Relaxed structures: Mo4S3Te5

The amount of As in a sheet of Mo4S3Te5 was varied, by putting it in place of one Te atom (site 2 of 5) in cells of 24 and 12 atoms. In each cell the atoms and the in-plane lattice relaxed.

A sheet of Mo4S3Te5, relaxed in PBEsol (VASP):
12
Lattice="3.293 0 0 0 6.0031 0 0 0 23.4927" pbc="T T F"
Te 1.647 0.795 6.274
S 0 3.8 7.276
Mo 0 1.504 8.286
Mo 1.647 5.177 8.447
Te 1.647 2.902 9.985
Te 0 5.899 10.448
Te 0 2.869 13.435
S 1.647 5.901 14.429
Mo 1.647 2.2 15.447
Mo 0 4.489 15.621
Te 0 0.79 17.216
S 1.647 3.809 17.197

A sheet of Mo4S3Te5, relaxed in r2SCAN (VASP):
12
Lattice="3.3554 0 0 0 6.0519 0 0 0 23.4927" pbc="T T F"
Te 1.678 0.854 6.092
S 0 3.871 7.07
Mo 0 1.532 8.103
Mo 1.678 5.253 8.264
Te 1.678 2.947 9.807
Te 0 5.953 10.251
Te 0 2.847 13.629
S 1.678 5.907 14.607
Mo 1.678 2.201 15.638
Mo 0 4.493 15.809
Te 0 0.777 17.414
S 1.678 3.826 17.377

As substituting for Te (site 2 of 5) in a sheet of Mo4S3Te5, 10% As, relaxed in PBEsol (VASP):
24
Lattice="3.2748 5.9961 0 -6.5495 0 0 0 0 23.4927" pbc="T T F"
Te -1.637 0.815 6.277
As -4.912 0.811 6.446
S -3.272 3.815 7.31
S -0.003 3.815 7.31
Mo -3.295 1.495 8.289
Mo 0.021 1.495 8.289
Mo -1.637 5.199 8.458
Mo 1.637 5.191 8.457
Te -4.912 2.902 9.999
Te -1.637 2.888 9.991
Te -3.274 5.902 10.48
Te -0.001 5.902 10.48
Te -3.273 2.856 13.402
Te -0.001 2.856 13.402
S -1.637 5.885 14.393
S 1.637 5.885 14.395
Mo -4.912 2.185 15.418
Mo -1.637 2.185 15.42
Mo -3.273 4.475 15.589
Mo -0.001 4.475 15.589
Te -3.275 0.778 17.193
Te 0.001 0.778 17.193
S -1.637 3.793 17.171
S 1.637 3.793 17.169

As substituting for Te (site 2 of 5) in a sheet of Mo4S3Te5, 10% As, relaxed in r2SCAN (VASP):
24
Lattice="3.3414 6.0502 0 -6.6827 0 0 0 0 23.4927" pbc="T T F"
Te -1.671 0.839 6.104
As -5.012 0.848 6.291
S -3.338 3.846 7.127
S -0.004 3.846 7.127
Mo -3.365 1.486 8.113
Mo 0.024 1.486 8.113
Mo -1.671 5.233 8.268
Mo 1.671 5.224 8.27
Te -5.012 2.903 9.832
Te -1.671 2.889 9.819
Te -3.341 5.908 10.279
Te -0.001 5.908 10.279
Te -3.341 2.878 13.589
Te -0.001 2.878 13.589
S -1.671 5.939 14.568
S 1.671 5.939 14.568
Mo -5.012 2.232 15.601
Mo -1.671 2.232 15.602
Mo -3.342 4.525 15.77
Mo 0 4.525 15.77
S -1.671 3.857 17.342
S 1.671 3.856 17.342
Te -3.342 0.81 17.38
Te 0 0.81 17.38

As substituting for Te (site 2 of 5) in a sheet of Mo4S3Te5, 20% As, relaxed in PBEsol (VASP):
12
Lattice="3.2566 0 0 0 5.9973 0 0 0 23.4927" pbc="T T F"
As 1.628 0.802 6.431
S 0 3.796 7.313
Mo 0 1.488 8.255
Mo 1.628 5.201 8.439
Te 1.628 2.895 9.981
Te 0 5.908 10.472
Te 0 2.866 13.399
S 1.628 5.894 14.39
Mo 1.628 2.188 15.42
Mo 0 4.482 15.588
Te 0 0.78 17.199
S 1.628 3.796 17.173

As substituting for Te (site 2 of 5) in a sheet of Mo4S3Te5, 20% As, relaxed in r2SCAN (VASP):
12
Lattice="3.3301 0 0 0 6.0534 0 0 0 23.4927" pbc="T T F"
As 1.665 0.853 6.276
S 0 3.844 7.127
Mo 0 1.502 8.068
Mo 1.665 5.252 8.239
Te 1.665 2.917 9.801
Te 0 5.931 10.254
Te 0 2.87 13.594
S 1.665 5.931 14.573
Mo 1.665 2.219 15.609
Mo 0 4.515 15.777
Te 0 0.794 17.39
S 1.665 3.843 17.351
